Relaxed structures: Pd3Sn4

In Pd3Sn4, every Sn atom was replaced by Si, In or Pb. Each began in the structure of Pd3Sn4, and the atoms and the lattice relaxed within its symmetry.

Pd3Sn4 (C2/m), relaxed in PBEsol (VASP):
{"group": "C2/m", "cell": {"a": 12.627, "b": 4.21, "c": 5.497, "beta": 104.63}, "sites": [["Pd", "2a", 0, 0, 0], ["Pd", "4i", 0.2182, 0, 0.3258], ["Sn", "4i", 0.0696, 0.5, 0.3212], ["Sn", "4i", 0.1727, 0, 0.8114]]}

Pd3In4 (C2/m), relaxed in r2SCAN (VASP):
{"group": "C2/m", "cell": {"a": 12.915, "b": 4.284, "c": 5.443, "beta": 105.36}, "sites": [["In", "4i", 0.0749, 0.5, 0.3142], ["In", "4i", 0.1715, 0, 0.8036], ["Pd", "2a", 0, 0, 0], ["Pd", "4i", 0.2133, 0, 0.3253]]}

Pd3In4 (C2/m), relaxed in PBEsol (VASP):
{"group": "C2/m", "cell": {"a": 12.791, "b": 4.25, "c": 5.414, "beta": 105.78}, "sites": [["In", "4i", 0.0743, 0.5, 0.3137], ["In", "4i", 0.1706, 0, 0.8024], ["Pd", "2a", 0, 0, 0], ["Pd", "4i", 0.2139, 0, 0.3261]]}

Pd3Pb4 (C2/m), relaxed in PBEsol (VASP):
{"group": "C2/m", "cell": {"a": 12.957, "b": 4.38, "c": 5.728, "beta": 106.26}, "sites": [["Pb", "4i", 0.0727, 0.5, 0.3161], ["Pb", "4i", 0.17, 0, 0.8055], ["Pd", "2a", 0, 0, 0], ["Pd", "4i", 0.2193, 0, 0.3254]]}

Pd3Pb4 (C2/m), held on the lattice of Pd3Sn4, relaxed in r2SCAN (VASP):
{"group": "C2/m", "cell": {"a": 12.736, "b": 4.236, "c": 5.532, "beta": 104.23}, "sites": [["Pb", "4i", 0.07, 0.5, 0.318], ["Pb", "4i", 0.1704, 0, 0.8061], ["Pd", "2a", 0, 0, 0], ["Pd", "4i", 0.217, 0, 0.3259]]}

Pd3Pb4 (C2/m), held on the lattice of Pd3Sn4, relaxed in PBEsol (VASP):
{"group": "C2/m", "cell": {"a": 12.627, "b": 4.21, "c": 5.497, "beta": 104.63}, "sites": [["Pb", "4i", 0.0698, 0.5, 0.3178], ["Pb", "4i", 0.17, 0, 0.8051], ["Pd", "2a", 0, 0, 0], ["Pd", "4i", 0.2169, 0, 0.3265]]}
